Relaxed structures: Ti6GaSi

In Ti6GaSi, one Si atom in 6 was replaced by Al, Ge or As. All runs used one cell of 48 atoms, in which the atoms and the lattice relaxed.

Ti6GaSi (P-6m2), relaxed in GAM (VASP):
{"group": "P-6m2", "cell": {"a": 5.642, "c": 4.531}, "sites": [["Ga", "1a", 0, 0, 0], ["Si", "1f", "2/3", "1/3", 0.5], ["Ti", "3j", 0.5069, 0.0139, 0], ["Ti", "3k", 0.1632, 0.3264, 0.5]]}

Ti6GaSi (P-6m2), relaxed in HSE06 (our DFT code):
{"group": "P-6m2", "cell": {"a": 5.648, "c": 4.546}, "sites": [["Ga", "1a", 0, 0, 0], ["Si", "1f", "2/3", "1/3", 0.5], ["Ti", "3j", 0.5064, 0.0128, 0], ["Ti", "3k", 0.1625, 0.325, 0.5]]}

Al substituting for Si in Ti6GaSi (P-6m2), 1 in 6, relaxed in r2SCAN (our DFT code):
{"group": "P-62m", "cell": {"a": 9.817, "c": 9.138}, "sites": [["Al", "1a", 0, 0, 0], ["Ga", "6i", 0, 0.6671, 0.2496], ["Si", "1b", 0, 0, 0.5], ["Si", "2c", "1/3", "2/3", 0], ["Si", "2d", "1/3", "2/3", 0.5], ["Ti", "3f", 0, 0.5029, 0], ["Ti", "3g", 0, 0.5033, 0.5], ["Ti", "6i", 0, 0.1627, 0.2527], ["Ti", "6j", 0.1645, 0.8278, 0], ["Ti", "6k", 0.1627, 0.8287, 0.5], ["Ti", "12l", 0.1724, 0.5069, 0.2506]]}

Al substituting for Si in Ti6GaSi (P-6m2), 1 in 6, relaxed in PBEsol (our DFT code):
{"group": "P-62m", "cell": {"a": 9.715, "c": 9.084}, "sites": [["Al", "1a", 0, 0, 0], ["Ga", "6i", 0, 0.6672, 0.2496], ["Si", "1b", 0, 0, 0.5], ["Si", "2c", "1/3", "2/3", 0], ["Si", "2d", "1/3", "2/3", 0.5], ["Ti", "3f", 0, 0.5025, 0], ["Ti", "3g", 0, 0.5029, 0.5], ["Ti", "6i", 0, 0.163, 0.2529], ["Ti", "6j", 0.1653, 0.8281, 0], ["Ti", "6k", 0.1632, 0.8294, 0.5], ["Ti", "12l", 0.1722, 0.5065, 0.2506]]}

Al substituting for Si in Ti6GaSi (P-6m2), 1 in 6, relaxed in GAM (VASP):
{"group": "P-62m", "cell": {"a": 9.8, "c": 9.092}, "sites": [["Al", "1a", 0, 0, 0], ["Ga", "6i", 0, 0.6671, 0.2497], ["Si", "1b", 0, 0, 0.5], ["Si", "2c", "1/3", "2/3", 0], ["Si", "2d", "1/3", "2/3", 0.5], ["Ti", "3f", 0, 0.5028, 0], ["Ti", "3g", 0, 0.5028, 0.5], ["Ti", "6i", 0, 0.1621, 0.2542], ["Ti", "6j", 0.1659, 0.8271, 0], ["Ti", "6k", 0.1631, 0.8286, 0.5], ["Ti", "12l", 0.1732, 0.5081, 0.2506]]}

Al substituting for Si in Ti6GaSi (P-6m2), 1 in 6, relaxed in HSE06 (our DFT code):
{"group": "P-62m", "cell": {"a": 9.802, "c": 9.11}, "sites": [["Al", "1b", 0, 0, 0.5], ["Ga", "6i", 0, 0.3329, 0.2503], ["Si", "1a", 0, 0, 0], ["Si", "2c", "1/3", "2/3", 0], ["Si", "2d", "1/3", "2/3", 0.5], ["Ti", "3f", 0, 0.4963, 0], ["Ti", "3g", 0, 0.4964, 0.5], ["Ti", "6i", 0, 0.8379, 0.2475], ["Ti", "6j", 0.1623, 0.334, 0], ["Ti", "6k", 0.1638, 0.3362, 0.5], ["Ti", "12l", 0.1728, 0.6654, 0.2495]]}

Ge substituting for Si in Ti6GaSi (P-6m2), 1 in 6, relaxed in r2SCAN (our DFT code):
{"group": "P-62m", "cell": {"a": 9.805, "c": 9.132}, "sites": [["Ga", "6i", 0, 0.667, 0.2501], ["Ge", "1b", 0, 0, 0.5], ["Si", "1a", 0, 0, 0], ["Si", "2c", "1/3", "2/3", 0], ["Si", "2d", "1/3", "2/3", 0.5], ["Ti", "3f", 0, 0.5035, 0], ["Ti", "3g", 0, 0.5031, 0.5], ["Ti", "6i", 0, 0.1615, 0.2482], ["Ti", "6j", 0.1631, 0.8293, 0], ["Ti", "6k", 0.1643, 0.828, 0.5], ["Ti", "12l", 0.1723, 0.5062, 0.2497]]}

Ge substituting for Si in Ti6GaSi (P-6m2), 1 in 6, relaxed in PBEsol (our DFT code):
{"group": "P-62m", "cell": {"a": 9.703, "c": 9.079}, "sites": [["Ga", "6i", 0, 0.333, 0.2501], ["Ge", "1b", 0, 0, 0.5], ["Si", "1a", 0, 0, 0], ["Si", "2c", "1/3", "2/3", 0], ["Si", "2d", "1/3", "2/3", 0.5], ["Ti", "3f", 0, 0.497, 0], ["Ti", "3g", 0, 0.4974, 0.5], ["Ti", "6i", 0, 0.8381, 0.2482], ["Ti", "6j", 0.1636, 0.3337, 0], ["Ti", "6k", 0.1649, 0.3362, 0.5], ["Ti", "12l", 0.172, 0.6662, 0.2497]]}

Ge substituting for Si in Ti6GaSi (P-6m2), 1 in 6, relaxed in GAM (VASP):
{"group": "P-62m", "cell": {"a": 9.791, "c": 9.08}, "sites": [["Ga", "6i", 0, 0.667, 0.2499], ["Ge", "1a", 0, 0, 0], ["Si", "1b", 0, 0, 0.5], ["Si", "2c", "1/3", "2/3", 0], ["Si", "2d", "1/3", "2/3", 0.5], ["Ti", "3f", 0, 0.5027, 0], ["Ti", "3g", 0, 0.503, 0.5], ["Ti", "6i", 0, 0.1612, 0.2529], ["Ti", "6j", 0.1654, 0.8276, 0], ["Ti", "6k", 0.1632, 0.8291, 0.5], ["Ti", "12l", 0.1733, 0.5076, 0.2504]]}

Ge substituting for Si in Ti6GaSi (P-6m2), 1 in 6, relaxed in HSE06 (our DFT code):
{"group": "P-62m", "cell": {"a": 9.787, "c": 9.107}, "sites": [["Ga", "6i", 0, 0.667, 0.2499], ["Ge", "1a", 0, 0, 0], ["Si", "1b", 0, 0, 0.5], ["Si", "2c", "1/3", "2/3", 0], ["Si", "2d", "1/3", "2/3", 0.5], ["Ti", "3f", 0, 0.5035, 0], ["Ti", "3g", 0, 0.5039, 0.5], ["Ti", "6i", 0, 0.1608, 0.2517], ["Ti", "6j", 0.1637, 0.8274, 0], ["Ti", "6k", 0.1626, 0.8287, 0.5], ["Ti", "12l", 0.1727, 0.5066, 0.2502]]}

As substituting for Si in Ti6GaSi (P-6m2), 1 in 6, relaxed in r2SCAN (our DFT code):
{"group": "P-62m", "cell": {"a": 9.798, "c": 9.134}, "sites": [["As", "1b", 0, 0, 0.5], ["Ga", "6i", 0, 0.667, 0.2499], ["Si", "1a", 0, 0, 0], ["Si", "2c", "1/3", "2/3", 0], ["Si", "2d", "1/3", "2/3", 0.5], ["Ti", "3f", 0, 0.5038, 0], ["Ti", "3g", 0, 0.503, 0.5], ["Ti", "6i", 0, 0.1613, 0.2482], ["Ti", "6j", 0.1631, 0.83, 0], ["Ti", "6k", 0.165, 0.8279, 0.5], ["Ti", "12l", 0.1723, 0.5057, 0.2498]]}

As substituting for Si in Ti6GaSi (P-6m2), 1 in 6, relaxed in PBEsol (our DFT code):
{"group": "P-62m", "cell": {"a": 9.7, "c": 9.076}, "sites": [["As", "1a", 0, 0, 0], ["Ga", "6i", 0, 0.667, 0.2502], ["Si", "1b", 0, 0, 0.5], ["Si", "2c", "1/3", "2/3", 0], ["Si", "2d", "1/3", "2/3", 0.5], ["Ti", "3f", 0, 0.5028, 0], ["Ti", "3g", 0, 0.5033, 0.5], ["Ti", "6i", 0, 0.1616, 0.2515], ["Ti", "6j", 0.1654, 0.8287, 0], ["Ti", "6k", 0.1638, 0.8305, 0.5], ["Ti", "12l", 0.172, 0.5055, 0.2502]]}

As substituting for Si in Ti6GaSi (P-6m2), 1 in 6, relaxed in GAM (VASP):
{"group": "P-62m", "cell": {"a": 9.788, "c": 9.076}, "sites": [["As", "1a", 0, 0, 0], ["Ga", "6i", 0, 0.667, 0.2501], ["Si", "1b", 0, 0, 0.5], ["Si", "2c", "1/3", "2/3", 0], ["Si", "2d", "1/3", "2/3", 0.5], ["Ti", "3f", 0, 0.5027, 0], ["Ti", "3g", 0, 0.5035, 0.5], ["Ti", "6i", 0, 0.1608, 0.2524], ["Ti", "6j", 0.166, 0.8275, 0], ["Ti", "6k", 0.1633, 0.8298, 0.5], ["Ti", "12l", 0.1733, 0.5073, 0.2504]]}

As substituting for Si in Ti6GaSi (P-6m2), 1 in 6, relaxed in HSE06 (our DFT code):
{"group": "P-62m", "cell": {"a": 9.777, "c": 9.11}, "sites": [["As", "1b", 0, 0, 0.5], ["Ga", "6i", 0, 0.333, 0.2498], ["Si", "1a", 0, 0, 0], ["Si", "2c", "1/3", "2/3", 0], ["Si", "2d", "1/3", "2/3", 0.5], ["Ti", "3f", 0, 0.4959, 0], ["Ti", "3g", 0, 0.4967, 0.5], ["Ti", "6i", 0, 0.8394, 0.2485], ["Ti", "6j", 0.1627, 0.3333, 0], ["Ti", "6k", 0.1643, 0.337, 0.5], ["Ti", "12l", 0.1727, 0.6667, 0.2498]]}
